Computed properties of Nb3FeRh2 (P4/mmm)

This crystal was derived from Hf3FeRh2 (P4/mmm) by replacing Hf by Zr, then replacing Zr by Nb.

Method
Our DFT code relaxed the cell in PBEsol, with our DFT code's soft PAW datasets, plane waves to 420 eV, Gaussian smearing of 0.1 eV. A copy was also relaxed with the hybrid HSE06 (our DFT code), the machine-learned potential PET-OMat-S and r2SCAN (VASP).

Computing times, on virtual CPUs of a shared AMD EPYC server
Method | k-points | One run
PBEsol (our DFT code) | 11×11×4 | 46 s on 1 CPU
r2SCAN (VASP) | 11×11×4 | not given
HSE03 (our DFT code) | 9×9×3 | 37 s on 6 CPUs
HSE06 (our DFT code) | 9×9×3 | 34 s on 6 CPUs
PET-OMat-S | n/a | under 1 s on 1 CPU
PBEsol+DMFT (w2dynamics) | 14×14×4 | not given
One run is the wall time to compute the 6-atom cell from scratch, at fixed geometry with those k-points, plus any analysis of its bands, orbitals and charges, which differs between methods. DMFT's k-points and times are for primitive cells, which can have fewer atoms, and one run covers its bands and all the iterations of its loop.

The cell's proportions changed by 27% as it relaxed. HSE06 tends to make a metal's bands too wide and its moments too large, so a GGA is often nearer to measurement. The density of states is a broadened average over interpolated bands, and can be 20% or more from the value at the Fermi level itself. Bulk Nb3FeRh2 was computed with parallel spins. At its relaxed geometry under PBEsol, one antiparallel start ends within 15 meV per magnetic atom, so the true order is left open.

Properties
Formation energy (eV/atom): PBEsol gives −0.278, PET-OMat-S gives −0.246
Spin moment per atom (μB): PBEsol gives 0.08, HSE06 gives 0.43, r2SCAN gives 0.29
Volume per atom (Å³): PBEsol gives 14.82, PET-OMat-S gives 15.46
Bulk modulus (GPa): PBEsol gives 233, PET-OMat-S gives 205
Density of states at E_F (states/eV per atom): PBEsol gives 1.02, HSE06 gives 0.58, r2SCAN gives 0.79
Shear modulus (GPa): PBEsol gives 70, PET-OMat-S gives 54
Debye temperature from elasticity (K): PBEsol gives 359, PET-OMat-S gives 320

It has no band gap in PBEsol, and the states at the Fermi level are mainly Nb d and Fe d. It has none in HSE03 or HSE06 either. Dynamical mean-field theory (PBEsol+DMFT in w2dynamics; U = 6.6 eV and J = 0.82 eV on Fe d; U = 3 eV and J = 0.48 eV on Nb d; U = 4.5 eV and J = 0.67 eV on Rh d) describes the paramagnet at 600 K. Such results depend on U and J. The paramagnet is a Fermi liquid. It has a mass enhancement of 1.3 and no large unscreened d moment.

Stability
At 0 K, PBEsol finds no imaginary vibration at the zone centre, though the hybrid HSE03 in our DFT code finds it unstable against strain.

Structure
The crystal is tetragonal (P4/mmm). Its primitive cell in extended XYZ format, in Å:
6
Lattice="2.8509 0 0 0 2.8509 0 0 0 10.9375" pbc="T T T"
Fe 1.425 1.425 5.469
Rh 1.425 1.425 1.899
Rh 1.425 1.425 9.038
Nb 0 0 0
Nb 0 0 3.812
Nb 0 0 7.126